Relaxed structures: Sc2HfZn6

Films of Sc2HfZn6 with (10-10) faces were cut to different thicknesses. Each has the bulk's composition, and bare surfaces. Indices refer to the conventional cell of the ordered crystal (P6/mmm). On the hexagonal axes of the simpler crystal in which Sc and Hf aren't told apart, (10-10) is of the type {11-20}. The in-plane lattice was held at the bulk's, and all atoms relaxed.

Sc2HfZn6 (P6/mmm), relaxed in PBEsol:
{"group": "P6/mmm", "cell": {"a": 7.434, "c": 3.092}, "sites": [["Hf", "1a", 0, 0, 0], ["Sc", "2c", "1/3", "2/3", 0], ["Zn", "6k", 0, 0.3328, 0.5]]}

Sc2HfZn6 (P6/mmm), relaxed in r2SCAN+SOC:
{"group": "P6/mmm", "cell": {"a": 7.455, "c": 3.146}, "sites": [["Hf", "1a", 0, 0, 0], ["Sc", "2c", "1/3", "2/3", 0], ["Zn", "6k", 0, 0.3326, 0.5]]}

The (10-10) surface of Sc2HfZn6 (P6/mmm), 6.4 Å film, relaxed in r2SCAN:
9
Lattice="7.457 0 0 0 3.1468 0 0 0 17.2926" pbc="T T F"
Sc 0 0 6.545
Zn 2.478 1.573 6.473
Zn 4.979 1.573 6.473
Hf 3.728 0 8.646
Zn 1.248 1.573 8.646
Zn 6.209 1.573 8.646
Sc 0 0 10.748
Zn 2.478 1.573 10.82
Zn 4.979 1.573 10.82

The (10-10) surface of Sc2HfZn6 (P6/mmm), 6.4 Å film, relaxed in PBEsol:
9
Lattice="7.4343 0 0 0 3.0925 0 0 0 17.2926" pbc="T T F"
Zn 2.47 1.546 6.47
Zn 4.964 1.546 6.47
Sc 0 0 6.553
Hf 3.717 0 8.646
Zn 1.242 1.546 8.646
Zn 6.192 1.546 8.646
Sc 0 0 10.739
Zn 2.47 1.546 10.823
Zn 4.964 1.546 10.823

The (10-10) surface of Sc2HfZn6 (P6/mmm), 6.4 Å film, relaxed in r2SCAN+SOC:
9
Lattice="7.4548 0 0 0 3.1464 0 0 0 17.2926" pbc="T T F"
Sc 0 0 6.544
Zn 2.477 1.573 6.474
Zn 4.978 1.573 6.474
Hf 3.727 0 8.646
Zn 1.248 1.573 8.646
Zn 6.207 1.573 8.646
Sc 0 0 10.748
Zn 2.477 1.573 10.819
Zn 4.978 1.573 10.819

The (10-10) surface of Sc2HfZn6 (P6/mmm), 12.9 Å film, relaxed in r2SCAN:
18
Lattice="7.457 0 0 0 3.1468 0 0 0 23.7314" pbc="T T F"
Sc 0 0 6.543
Zn 2.468 1.573 6.456
Zn 4.989 1.573 6.456
Hf 3.728 0 8.571
Zn 1.249 1.573 8.655
Zn 6.208 1.573 8.655
Sc 0 0 10.766
Zn 2.498 1.573 10.788
Zn 4.959 1.573 10.788
Zn 1.23 1.573 12.944
Zn 6.227 1.573 12.944
Sc 3.728 0 12.966
Zn 2.48 1.573 15.076
Zn 4.977 1.573 15.076
Hf 0 0 15.16
Sc 3.728 0 17.188
Zn 1.261 1.573 17.276
Zn 6.196 1.573 17.276

The (10-10) surface of Sc2HfZn6 (P6/mmm), 12.9 Å film, relaxed in PBEsol:
18
Lattice="7.4343 0 0 0 3.0925 0 0 0 23.7314" pbc="T T F"
Zn 2.46 1.546 6.46
Zn 4.974 1.546 6.46
Sc 0 0 6.558
Hf 3.717 0 8.581
Zn 1.244 1.546 8.663
Zn 6.19 1.546 8.663
Sc 0 0 10.773
Zn 2.49 1.546 10.79
Zn 4.944 1.546 10.79
Zn 1.227 1.546 12.941
Zn 6.207 1.546 12.941
Sc 3.717 0 12.958
Zn 2.473 1.546 15.068
Zn 4.961 1.546 15.068
Hf 0 0 15.15
Sc 3.717 0 17.173
Zn 1.257 1.546 17.271
Zn 6.177 1.546 17.271

The (10-10) surface of Sc2HfZn6 (P6/mmm), 12.9 Å film, relaxed in r2SCAN+SOC:
18
Lattice="7.4548 0 0 0 3.1464 0 0 0 23.7314" pbc="T T F"
Sc 0 0 6.543
Zn 2.468 1.573 6.458
Zn 4.987 1.573 6.458
Hf 3.727 0 8.574
Zn 1.248 1.573 8.656
Zn 6.206 1.573 8.656
Sc 0 0 10.766
Zn 2.497 1.573 10.788
Zn 4.957 1.573 10.788
Zn 1.23 1.573 12.944
Zn 6.225 1.573 12.944
Sc 3.727 0 12.965
Zn 2.479 1.573 15.076
Zn 4.976 1.573 15.076
Hf 0 0 15.157
Sc 3.727 0 17.188
Zn 1.26 1.573 17.273
Zn 6.195 1.573 17.273

The (10-10) surface of Sc2HfZn6 (P6/mmm), 19.3 Å film, relaxed in r2SCAN:
27
Lattice="7.457 0 0 0 3.1468 0 0 0 30.1702" pbc="T T F"
Sc 0 0 6.532
Zn 2.465 1.573 6.453
Zn 4.992 1.573 6.453
Hf 3.728 0 8.552
Zn 1.246 1.573 8.652
Zn 6.211 1.573 8.652
Sc 0 0 10.775
Zn 2.5 1.573 10.777
Zn 4.957 1.573 10.777
Zn 1.24 1.573 12.932
Zn 6.217 1.573 12.932
Sc 3.728 0 12.954
Hf 0 0 15.085
Zn 2.475 1.573 15.085
Zn 4.982 1.573 15.085
Sc 3.728 0 17.216
Zn 1.24 1.573 17.239
Zn 6.217 1.573 17.239
Sc 0 0 19.396
Zn 2.5 1.573 19.393
Zn 4.957 1.573 19.393
Zn 1.246 1.573 21.518
Zn 6.211 1.573 21.518
Hf 3.728 0 21.618
Sc 0 0 23.638
Zn 2.465 1.573 23.717
Zn 4.992 1.573 23.717

The (10-10) surface of Sc2HfZn6 (P6/mmm), 19.3 Å film, relaxed in PBEsol:
27
Lattice="7.4343 0 0 0 3.0925 0 0 0 30.1702" pbc="T T F"
Zn 2.457 1.546 6.467
Zn 4.977 1.546 6.467
Sc 0 0 6.56
Hf 3.717 0 8.575
Zn 1.242 1.546 8.668
Zn 6.193 1.546 8.668
Sc 0 0 10.788
Zn 2.491 1.546 10.789
Zn 4.943 1.546 10.789
Zn 1.238 1.546 12.937
Zn 6.197 1.546 12.937
Sc 3.717 0 12.956
Hf 0 0 15.085
Zn 2.47 1.546 15.085
Zn 4.964 1.546 15.085
Sc 3.717 0 17.214
Zn 1.238 1.546 17.233
Zn 6.197 1.546 17.233
Sc 0 0 19.382
Zn 2.491 1.546 19.381
Zn 4.943 1.546 19.381
Zn 1.242 1.546 21.502
Zn 6.193 1.546 21.502
Hf 3.717 0 21.595
Sc 0 0 23.611
Zn 2.457 1.546 23.703
Zn 4.977 1.546 23.703

The (10-10) surface of Sc2HfZn6 (P6/mmm), 19.3 Å film, relaxed in r2SCAN+SOC:
27
Lattice="7.4548 0 0 0 3.1464 0 0 0 30.1702" pbc="T T F"
Sc 0 0 6.532
Zn 2.464 1.573 6.456
Zn 4.99 1.573 6.456
Hf 3.727 0 8.555
Zn 1.246 1.573 8.653
Zn 6.209 1.573 8.653
Sc 0 0 10.776
Zn 2.5 1.573 10.778
Zn 4.955 1.573 10.778
Zn 1.24 1.573 12.933
Zn 6.215 1.573 12.933
Sc 3.727 0 12.955
Hf 0 0 15.085
Zn 2.474 1.573 15.085
Zn 4.981 1.573 15.085
Sc 3.727 0 17.216
Zn 1.24 1.573 17.238
Zn 6.215 1.573 17.238
Sc 0 0 19.395
Zn 2.5 1.573 19.393
Zn 4.955 1.573 19.393
Zn 1.246 1.573 21.517
Zn 6.209 1.573 21.517
Hf 3.727 0 21.616
Sc 0 0 23.638
Zn 2.464 1.573 23.715
Zn 4.99 1.573 23.715
